Relaxed structures: BaNiO3

In BaNiO3, one Ni atom in 6 was replaced by Co, Cu or Pt. All runs used one cell of 30 atoms, in which the atoms and the lattice relaxed.

BaNiO3 (P63mc), relaxed in N12 (VASP):
{"group": "P6_3mc", "cell": {"a": 5.605, "c": 4.785}, "sites": [["Ba", "2b", "1/3", "2/3", 0.9907], ["Ni", "2a", 0, 0, 0.2629], ["O", "6c", 0.1481, 0.2962, 0.5134]]}

Co substituting for Ni in BaNiO3 (P63mc), 1 in 6, spin-polarized, relaxed in PBEsol (our DFT code):
{"group": "R3", "cell": {"a": 9.667, "c": 14.362}, "sites": [["Ba", "9b", 0, 0.3336, 0.3366], ["Ba", "9b", 0.0003, 0.6668, 0.5044], ["Co", "3a", 0, 0, 0.7455], ["Ni", "3a", 0, 0, 0.079], ["Ni", "3a", 0, 0, 0.2455], ["Ni", "3a", 0, 0, 0.412], ["Ni", "3a", 0, 0, 0.5786], ["Ni", "3a", 0, 0, 0.9124], ["O", "9b", 0, 0.8516, 0.9957], ["O", "9b", 0.0001, 0.1482, 0.8289], ["O", "9b", 0.0002, 0.1485, 0.1621], ["O", "9b", 0.1482, 0.1481, 0.6618], ["O", "9b", 0.1484, 0.0001, 0.4951], ["O", "9b", 0.1485, 0.1483, 0.3286]]}

Co substituting for Ni in BaNiO3 (P63mc), 1 in 6, spin-polarized, relaxed in N12 (VASP):
{"group": "R3", "cell": {"a": 9.698, "c": 14.355}, "sites": [["Ba", "9b", 0, 0.6664, 0.1696], ["Ba", "9b", 0.0003, 0.3334, 0.6685], ["Co", "3a", 0, 0, 0.7459], ["Ni", "3a", 0, 0, 0.0793], ["Ni", "3a", 0, 0, 0.2459], ["Ni", "3a", 0, 0, 0.4124], ["Ni", "3a", 0, 0, 0.579], ["Ni", "3a", 0, 0, 0.9127], ["O", "9b", 0.0001, 0.8518, 0.996], ["O", "9b", 0.0002, 0.1479, 0.8291], ["O", "9b", 0.0002, 0.1484, 0.1625], ["O", "9b", 0.1479, 0.1479, 0.6623], ["O", "9b", 0.1483, 0.1482, 0.329], ["O", "9b", 0.1483, 0, 0.4955]]}

Cu substituting for Ni in BaNiO3 (P63mc), 1 in 6, spin-polarized, relaxed in PBEsol (our DFT code):
{"group": "R3", "cell": {"a": 9.684, "c": 14.419}, "sites": [["Ba", "9b", 0, 0.666, 0.8399], ["Ba", "9b", 0.0003, 0.3343, 0.6724], ["Cu", "3a", 0, 0, 0.7451], ["Ni", "3a", 0, 0, 0.0787], ["Ni", "3a", 0, 0, 0.2448], ["Ni", "3a", 0, 0, 0.411], ["Ni", "3a", 0, 0, 0.5775], ["Ni", "3a", 0, 0, 0.9125], ["O", "9b", 0.0001, 0.852, 0.3277], ["O", "9b", 0.0001, 0.852, 0.9957], ["O", "9b", 0.0001, 0.1512, 0.832], ["O", "9b", 0.1479, 0, 0.4938], ["O", "9b", 0.1481, 0.0001, 0.1616], ["O", "9b", 0.1509, 0.1508, 0.6578]]}

Cu substituting for Ni in BaNiO3 (P63mc), 1 in 6, spin-polarized, relaxed in N12 (VASP):
{"group": "R3", "cell": {"a": 9.714, "c": 14.407}, "sites": [["Ba", "9b", 0.0003, 0.3342, 0.6691], ["Ba", "9b", 0.0007, 0.6674, 0.1701], ["Cu", "3a", 0, 0, 0.7458], ["Ni", "3a", 0, 0, 0.0796], ["Ni", "3a", 0, 0, 0.2457], ["Ni", "3a", 0, 0, 0.4118], ["Ni", "3a", 0, 0, 0.5782], ["Ni", "3a", 0, 0, 0.9133], ["O", "9b", 0, 0.148, 0.1625], ["O", "9b", 0, 0.148, 0.4946], ["O", "9b", 0.0001, 0.8521, 0.9965], ["O", "9b", 0.0001, 0.852, 0.3286], ["O", "9b", 0.0002, 0.1512, 0.8327], ["O", "9b", 0.151, 0.1508, 0.6586]]}

Pt substituting for Ni in BaNiO3 (P63mc), 1 in 6, relaxed in PBEsol (our DFT code):
{"group": "R3", "cell": {"a": 9.69, "c": 14.754}, "sites": [["Ba", "9b", 0.0008, 0.3374, 0.6761], ["Ba", "9b", 0.0008, 0.6655, 0.8462], ["Ni", "3a", 0, 0, 0.081], ["Ni", "3a", 0, 0, 0.2434], ["Ni", "3a", 0, 0, 0.4063], ["Ni", "3a", 0, 0, 0.569], ["Ni", "3a", 0, 0, 0.9186], ["O", "9b", 0.0001, 0.8524, 0.3246], ["O", "9b", 0.0002, 0.1472, 0.4877], ["O", "9b", 0.1478, 0.1476, 0.9991], ["O", "9b", 0.1479, 0, 0.1618], ["O", "9b", 0.1507, 0.1506, 0.6505], ["O", "9b", 0.1516, 0, 0.8373], ["Pt", "3a", 0, 0, 0.7441]]}

Pt substituting for Ni in BaNiO3 (P63mc), 1 in 6, relaxed in N12 (VASP):
{"group": "R3", "cell": {"a": 9.728, "c": 14.732}, "sites": [["Ba", "9b", 0.0005, 0.665, 0.8459], ["Ba", "9b", 0.001, 0.3381, 0.6749], ["Ni", "3a", 0, 0, 0.081], ["Ni", "3a", 0, 0, 0.2436], ["Ni", "3a", 0, 0, 0.4068], ["Ni", "3a", 0, 0, 0.5697], ["Ni", "3a", 0, 0, 0.9185], ["O", "9b", 0.0001, 0.1469, 0.4883], ["O", "9b", 0.0002, 0.8527, 0.3249], ["O", "9b", 0.1476, 0.1474, 0.999], ["O", "9b", 0.1477, 0, 0.1618], ["O", "9b", 0.1505, 0.1505, 0.6515], ["O", "9b", 0.1513, 0, 0.8367], ["Pt", "3a", 0, 0, 0.7444]]}

Pt substituting for Ni in BaNiO3 (P63mc), 1 in 6, relaxed in HSE06 (our DFT code):
{"group": "R3", "cell": {"a": 9.795, "c": 14.687}, "sites": [["Ba", "9b", 0.0004, 0.6647, 0.842], ["Ba", "9b", 0.0007, 0.3373, 0.6698], ["Ni", "3a", 0, 0, 0.0823], ["Ni", "3a", 0, 0, 0.2448], ["Ni", "3a", 0, 0, 0.4076], ["Ni", "3a", 0, 0, 0.5703], ["Ni", "3a", 0, 0, 0.9198], ["O", "9b", 0, 0.1449, 0.1633], ["O", "9b", 0, 0.8552, 0.3259], ["O", "9b", 0.0001, 0.1443, 0.489], ["O", "9b", 0.0001, 0.1488, 0.839], ["O", "9b", 0.1446, 0.1445, 0.0005], ["O", "9b", 0.1483, 0.1481, 0.6512], ["Pt", "3a", 0, 0, 0.7452]]}
